Relaxed structures: Fe

In pure Fe, one Fe atom in 27 was replaced by Li, V or Ir. All runs used one cell of 27 atoms, in which the atoms and the lattice relaxed.

Fe (Fm-3m), relaxed in HSE06 (doubtful):
{"group": "Fm-3m", "cell": {"a": 3.404}, "sites": [["Fe", "4a", 0, 0, 0]]}

Fe (Fm-3m), relaxed in HSE12s (doubtful):
{"group": "Fm-3m", "cell": {"a": 3.458}, "sites": [["Fe", "4a", 0, 0, 0]]}

Li substituting for Fe in Fe (Fm-3m), 1 in 27, spin-polarized, relaxed in PBEsol (doubtful):
{"group": "Fm-3m", "cell": {"a": 10.3}, "sites": [["Fe", "24e", 0, 0, 0.3301], ["Fe", "32f", 0.1672, 0.1672, 0.3328], ["Fe", "48h", 0, 0.1702, 0.1702], ["Li", "4a", 0, 0, 0]]}

Li substituting for Fe in Fe (Fm-3m), 1 in 27, spin-polarized, relaxed in HSE06 (doubtful):
{"group": "Fm-3m", "cell": {"a": 11.099}, "sites": [["Fe", "24e", 0, 0, 0.3318], ["Fe", "32f", 0.1669, 0.1669, 0.3331], ["Fe", "48h", 0, 0.1652, 0.1652], ["Li", "4a", 0, 0, 0]]}

Li substituting for Fe in Fe (Fm-3m), 1 in 27, spin-polarized, relaxed in HSE12s (doubtful):
{"group": "Fm-3m", "cell": {"a": 11.31}, "sites": [["Fe", "24e", 0, 0, 0.3305], ["Fe", "32f", 0.1671, 0.1671, 0.3329], ["Fe", "48h", 0, 0.1655, 0.1655], ["Li", "4a", 0, 0, 0]]}

V substituting for Fe in Fe (Fm-3m), 1 in 27, spin-polarized, relaxed in PBEsol (doubtful):
{"group": "Fm-3m", "cell": {"a": 10.323}, "sites": [["Fe", "24e", 0, 0, 0.3308], ["Fe", "32f", 0.1664, 0.1664, 0.3336], ["Fe", "48h", 0, 0.1685, 0.1685], ["V", "4a", 0, 0, 0]]}

Ir substituting for Fe in Fe (Fm-3m), 1 in 27, spin-polarized, relaxed in PBEsol (doubtful):
{"group": "Fm-3m", "cell": {"a": 10.355}, "sites": [["Fe", "24e", 0, 0, 0.333], ["Fe", "32f", 0.1662, 0.1662, 0.3338], ["Fe", "48h", 0, 0.1689, 0.1689], ["Ir", "4a", 0, 0, 0]]}

Ir substituting for Fe in Fe (Fm-3m), 1 in 27, spin-polarized, relaxed in HSE06 (doubtful):
{"group": "Fm-3m", "cell": {"a": 11.158}, "sites": [["Fe", "24e", 0, 0, 0.3352], ["Fe", "32f", 0.1661, 0.1661, 0.3339], ["Fe", "48h", 0, 0.1688, 0.1688], ["Ir", "4a", 0, 0, 0]]}

Ir substituting for Fe in Fe (Fm-3m), 1 in 27, spin-polarized, relaxed in HSE12s (doubtful):
{"group": "Fm-3m", "cell": {"a": 11.308}, "sites": [["Fe", "24e", 0, 0, 0.3321], ["Fe", "32f", 0.1655, 0.1655, 0.3345], ["Fe", "48h", 0, 0.1691, 0.1691], ["Ir", "4a", 0, 0, 0]]}
